Crystal record: VNbS4 (P21/c)

This crystal was built from VNbO4 (P21; itself made from VO2 by substitution) by replacing O by S.

We optimised the atoms and lattice with plane-wave r2SCAN, keeping the symmetry. For comparison we relaxed it with PBEsol.

Computing times, on virtual CPUs of a shared Intel Xeon (Granite Rapids) server
Method | k-points | One run
r2SCAN | 5×6×5 | 2.1 min on 8 CPUs
PBEsol | 5×6×5 | 97 s on 6 CPUs
HSE06+D3(BJ) | 3×3×3 | 6.7 min on 4 CPUs
One run is the wall time to compute the 12-atom cell from scratch, at fixed geometry with those k-points, plus any analysis of its bands, orbitals and charges, which differs between methods.

r2SCAN tends to overstate a metal's moments. The formation energy's elemental references include the S8 molecule. The density of states is a broadened average over interpolated bands, and can be 20% or more from the value at the Fermi level itself. The spins were started parallel, and another order may lie lower.

Property | Method and value
Formation energy (eV/atom) | r2SCAN gives −1.046, PBEsol gives −0.911
Spin moment per atom (μB) | r2SCAN gives 0.33, PBEsol gives 0.17
Volume per atom (Å³) | r2SCAN gives 18.69, PBEsol gives 17.27
Density of states within 0.4 eV of E_F (states/eV per atom) | r2SCAN gives 0.43, PBEsol gives 0.63

It has no band gap in r2SCAN, and the states at the Fermi level are mainly V d, S p and Nb d.

data_VNbS4
_symmetry_space_group_name_H-M 'P21/c'
_symmetry_Int_Tables_number 14
_cell_length_a 6.398
_cell_length_b 6.088
_cell_length_c 6.402
_cell_angle_alpha 90
_cell_angle_beta 115.93
_cell_angle_gamma 90
loop_
_atom_site_label
_atom_site_fract_x
_atom_site_fract_y
_atom_site_fract_z
S1 0.1212 0.1519 0.3851
S2 0.6174 0.3409 0.376
V1 0.5 0 0.5
Nb1 0 0 0